Orthorhombic Ba4CuAu3As4 from first principles

Ba4CuAu3As4 was derived from BaCuAs (P63/mmc) by replacing 75% of the Cu by Au in an ordered pattern.

Method
We optimised the atoms and lattice with plane-wave r2SCAN in VASP, keeping the symmetry. For comparison we relaxed it with PBEsol (GPAW) and the machine-learned potential MACE-MPA-0.

Computing times, on virtual CPUs of a shared Intel Xeon server
Method | k-points | One run
r2SCAN (VASP) | 7×7×7 | not given
r2SCAN (GPAW) | 7×7×7 | 42 min on 8 CPUs
PBEsol (GPAW) | 7×7×7 | 9.3 min on 8 CPUs
HSE06 (VASP) | 4×4×4 | not given
MACE-MPA-0 | n/a | under 1 s on 1 CPU
One run is the wall time to compute the 12-atom cell from scratch, at fixed geometry with those k-points, plus any analysis of its bands, orbitals and charges, which differs between methods.

Structure
The crystal is orthorhombic (Imm2). Its primitive cell in extended XYZ format, in Å:
12
Lattice="-4.5209 0 0 0 7.8249 0 2.2604 -3.9124 -9.1513" pbc="T T T"
Au -2.26 -1.308 -6.869
Au 0 2.604 -6.858
Au 0 5.199 -2.288
Cu -2.26 1.314 -2.288
As -2.26 6.641 -2.288
As 0 2.508 -2.288
As 0 -2.609 -6.866
As -2.26 1.304 -6.861
Ba -2.26 3.905 -9.14
Ba -2.26 3.918 -0.035
Ba -2.26 3.918 -4.54
Ba 0 -0.008 -4.587

Stability
At 0 K, MACE-MPA-0 finds no imaginary vibration in a supercell of 48 atoms. Its r2SCAN energy of mixing from BaCuAs and BaAuAs in the P63/mmc structure is +5 meV/atom.

Properties
Method | Formation energy (eV/atom) | Volume per atom (Å³) | Bulk modulus (GPa)
r2SCAN | −1.046 | 26.98 | n/a
PBEsol | −0.884 | 26.30 | n/a
MACE-MPA-0 | −0.886 | 27.60 | 52

It has no band gap in r2SCAN.